Relaxed structures: V4WRu

Films of V4WRu with (100) faces were cut to different thicknesses. Each has the bulk's composition, and bare surfaces. Indices refer to the conventional cell of the ordered crystal (Cmmm). On the tetragonal axes of the simpler crystal in which Ru and W aren't told apart, (100) is of the type {110}. The in-plane lattice was held at the bulk's, and all atoms relaxed.

V4WRu (Cmmm), relaxed in PBEsol:
{"group": "Cmmm", "cell": {"a": 4.221, "b": 8.983, "c": 4.222}, "sites": [["Ru", "2c", 0, 0.5, 0.5], ["V", "4i", 0, 0.3315, 0], ["V", "4j", 0, 0.1674, 0.5], ["W", "2a", 0, 0, 0]]}

V4WRu (Cmmm), relaxed in r2SCAN+SOC:
{"group": "Cmmm", "cell": {"a": 4.244, "b": 9.041, "c": 4.248}, "sites": [["Ru", "2c", 0, 0.5, 0.5], ["V", "4i", 0, 0.3319, 0], ["V", "4j", 0, 0.1666, 0.5], ["W", "2a", 0, 0, 0]]}

The (100) surface of V4WRu (Cmmm), 4.2 Å film, relaxed in r2SCAN:
12
Lattice="9.0414 0 0 0 4.2481 0 0 0 15.1092" pbc="T T F"
W 4.521 0 6.474
V 1.466 0 6.6
V 7.575 0 6.6
V 2.992 2.124 6.571
V 6.05 2.124 6.571
Ru 0 2.124 6.654
V 3.055 0 8.51
V 5.987 0 8.51
V 1.529 2.124 8.539
Ru 4.521 2.124 8.456
V 7.512 2.124 8.539
W 0 0 8.635

The (100) surface of V4WRu (Cmmm), 4.2 Å film, relaxed in PBEsol:
12
Lattice="8.9826 0 0 0 4.2217 0 0 0 15.1092" pbc="T T F"
W 4.491 0 6.493
V 1.46 0 6.6
V 7.523 0 6.6
V 2.964 2.111 6.577
V 6.018 2.111 6.577
Ru 0 2.111 6.655
V 3.032 0 8.509
V 5.951 0 8.509
V 1.527 2.111 8.532
Ru 4.491 2.111 8.454
V 7.456 2.111 8.532
W 0 0 8.617

The (100) surface of V4WRu (Cmmm), 4.2 Å film, relaxed in r2SCAN+SOC:
12
Lattice="9.0415 0 0 0 4.2479 0 0 0 15.1092" pbc="T T F"
W 4.521 0 6.476
V 1.471 0 6.596
V 7.57 0 6.596
V 2.994 2.124 6.57
V 6.048 2.124 6.57
Ru 0 2.124 6.655
V 3.049 0 8.513
V 5.992 0 8.513
V 1.527 2.124 8.54
Ru 4.521 2.124 8.454
V 7.514 2.124 8.54
W 0 0 8.633

The (100) surface of V4WRu (Cmmm), 6.3 Å film, relaxed in r2SCAN:
18
Lattice="9.0414 0 0 0 4.2481 0 0 0 17.2184" pbc="T T F"
V 1.502 0 6.524
W 4.521 0 6.495
V 7.54 0 6.524
V 3.023 2.124 6.536
V 6.018 2.124 6.536
Ru 0 2.124 6.618
W 0 0 8.609
V 3.004 0 8.609
V 6.037 0 8.609
V 1.538 2.124 8.609
Ru 4.521 2.124 8.609
V 7.503 2.124 8.609
Ru 0 2.124 10.601
V 1.502 0 10.694
W 4.521 0 10.723
V 7.54 0 10.694
V 3.023 2.124 10.682
V 6.018 2.124 10.682

The (100) surface of V4WRu (Cmmm), 6.3 Å film, relaxed in PBEsol:
18
Lattice="8.9826 0 0 0 4.2217 0 0 0 17.2184" pbc="T T F"
V 1.492 0 6.537
W 4.491 0 6.512
V 7.49 0 6.537
V 2.997 2.111 6.546
V 5.986 2.111 6.546
Ru 0 2.111 6.629
W 0 0 8.609
V 2.984 0 8.609
V 5.999 0 8.609
V 1.537 2.111 8.609
Ru 4.491 2.111 8.609
V 7.446 2.111 8.609
Ru 0 2.111 10.59
V 1.492 0 10.682
W 4.491 0 10.707
V 7.49 0 10.682
V 2.997 2.111 10.673
V 5.986 2.111 10.673

The (100) surface of V4WRu (Cmmm), 6.3 Å film, relaxed in r2SCAN+SOC:
18
Lattice="9.0415 0 0 0 4.2479 0 0 0 17.2184" pbc="T T F"
V 1.503 0 6.523
W 4.521 0 6.495
V 7.538 0 6.523
V 3.024 2.124 6.534
V 6.018 2.124 6.534
Ru 0 2.124 6.618
W 0 0 8.609
V 3.003 0 8.609
V 6.039 0 8.609
V 1.538 2.124 8.609
Ru 4.521 2.124 8.609
V 7.504 2.124 8.609
Ru 0 2.124 10.6
V 1.503 0 10.695
W 4.521 0 10.723
V 7.538 0 10.695
V 3.024 2.124 10.684
V 6.018 2.124 10.684

The (100) surface of V4WRu (Cmmm), 8.4 Å film, relaxed in r2SCAN:
24
Lattice="9.0414 0 0 0 4.2481 0 0 0 19.3277" pbc="T T F"
V 1.502 0 6.547
W 4.521 0 6.473
V 7.54 0 6.547
Ru 0 2.124 6.613
V 3.02 2.124 6.563
V 6.021 2.124 6.563
W 0 0 8.631
V 3.001 0 8.579
V 6.04 0 8.579
V 1.53 2.124 8.594
Ru 4.521 2.124 8.581
V 7.512 2.124 8.594
V 1.52 0 10.749
W 4.521 0 10.697
V 7.522 0 10.749
Ru 0 2.124 10.747
V 2.991 2.124 10.734
V 6.05 2.124 10.734
Ru 4.521 2.124 12.715
V 3.019 0 12.78
V 6.022 0 12.78
V 1.501 2.124 12.764
V 7.541 2.124 12.764
W 0 0 12.854

The (100) surface of V4WRu (Cmmm), 8.4 Å film, relaxed in PBEsol:
24
Lattice="8.9826 0 0 0 4.2217 0 0 0 19.3277" pbc="T T F"
W 4.491 0 6.496
V 1.493 0 6.563
V 7.489 0 6.563
Ru 0 2.111 6.634
V 2.994 2.111 6.576
V 5.989 2.111 6.576
W 0 0 8.637
V 2.981 0 8.584
V 6.002 0 8.584
V 1.527 2.111 8.601
Ru 4.491 2.111 8.59
V 7.456 2.111 8.601
V 1.511 0 10.744
W 4.491 0 10.691
V 7.472 0 10.744
Ru 0 2.111 10.738
V 2.964 2.111 10.727
V 6.018 2.111 10.727
Ru 4.491 2.111 12.694
W 0 0 12.832
V 2.998 0 12.765
V 5.984 0 12.765
V 1.497 2.111 12.752
V 7.485 2.111 12.752

The (100) surface of V4WRu (Cmmm), 8.4 Å film, relaxed in r2SCAN+SOC:
24
Lattice="9.0415 0 0 0 4.2479 0 0 0 19.3277" pbc="T T F"
V 1.503 0 6.544
W 4.521 0 6.475
V 7.538 0 6.544
Ru 0 2.124 6.613
V 3.02 2.124 6.561
V 6.021 2.124 6.561
W 0 0 8.629
V 3 0 8.579
V 6.041 0 8.579
V 1.529 2.124 8.593
Ru 4.521 2.124 8.581
V 7.513 2.124 8.593
V 1.521 0 10.748
W 4.521 0 10.698
V 7.521 0 10.748
Ru 0 2.124 10.747
V 2.992 2.124 10.734
V 6.05 2.124 10.734
Ru 4.521 2.124 12.715
V 3.018 0 12.784
V 6.024 0 12.784
V 1.501 2.124 12.767
V 7.541 2.124 12.767
W 0 0 12.853

The (100) surface of V4WRu (Cmmm), 10.5 Å film, relaxed in r2SCAN:
30
Lattice="9.0414 0 0 0 4.2481 0 0 0 21.4369" pbc="T T F"
V 1.5 0 6.529
W 4.521 0 6.465
V 7.541 0 6.529
V 3.028 2.124 6.549
V 6.013 2.124 6.549
Ru 0 2.124 6.591
W 0 0 8.609
V 3.004 0 8.583
V 6.037 0 8.583
V 1.521 2.124 8.589
Ru 4.521 2.124 8.579
V 7.52 2.124 8.589
V 1.526 0 10.718
W 4.521 0 10.718
V 7.516 0 10.718
Ru 0 2.124 10.718
V 3.002 2.124 10.718
V 6.04 2.124 10.718
W 0 0 12.828
V 1.521 2.124 12.847
V 7.52 2.124 12.847
V 3.004 0 12.853
V 6.037 0 12.853
Ru 4.521 2.124 12.858
Ru 0 2.124 14.846
V 1.5 0 14.908
V 7.541 0 14.908
V 3.028 2.124 14.888
V 6.013 2.124 14.888
W 4.521 0 14.972

The (100) surface of V4WRu (Cmmm), 10.5 Å film, relaxed in PBEsol:
30
Lattice="8.9826 0 0 0 4.2217 0 0 0 21.4369" pbc="T T F"
W 4.491 0 6.497
V 1.491 0 6.552
V 7.491 0 6.552
Ru 0 2.111 6.616
V 3.001 2.111 6.569
V 5.982 2.111 6.569
W 0 0 8.623
V 2.983 0 8.595
V 6 0 8.595
V 1.519 2.111 8.6
Ru 4.491 2.111 8.593
V 7.464 2.111 8.6
V 1.519 0 10.718
W 4.491 0 10.718
V 7.464 0 10.718
Ru 0 2.111 10.718
V 2.975 2.111 10.718
V 6.007 2.111 10.718
W 0 0 12.814
V 2.983 0 12.842
V 6 0 12.842
V 1.519 2.111 12.836
Ru 4.491 2.111 12.843
V 7.464 2.111 12.836
Ru 0 2.111 14.821
V 1.491 0 14.885
W 4.491 0 14.94
V 7.491 0 14.885
V 3.001 2.111 14.868
V 5.982 2.111 14.868

The (100) surface of V4WRu (Cmmm), 10.5 Å film, relaxed in r2SCAN+SOC:
30
Lattice="9.0415 0 0 0 4.2479 0 0 0 21.4369" pbc="T T F"
V 1.502 0 6.526
W 4.521 0 6.466
V 7.539 0 6.526
V 3.028 2.124 6.547
V 6.014 2.124 6.547
Ru 0 2.124 6.592
W 0 0 8.608
V 3.003 0 8.584
V 6.038 0 8.584
V 1.521 2.124 8.589
Ru 4.521 2.124 8.578
V 7.521 2.124 8.589
V 1.526 0 10.718
W 4.521 0 10.718
V 7.516 0 10.718
Ru 0 2.124 10.718
V 3.002 2.124 10.718
V 6.039 2.124 10.718
W 0 0 12.829
V 1.521 2.124 12.848
V 7.521 2.124 12.848
V 3.003 0 12.853
V 6.038 0 12.853
Ru 4.521 2.124 12.859
Ru 0 2.124 14.845
V 1.502 0 14.911
V 7.539 0 14.911
V 3.028 2.124 14.89
V 6.014 2.124 14.89
W 4.521 0 14.971
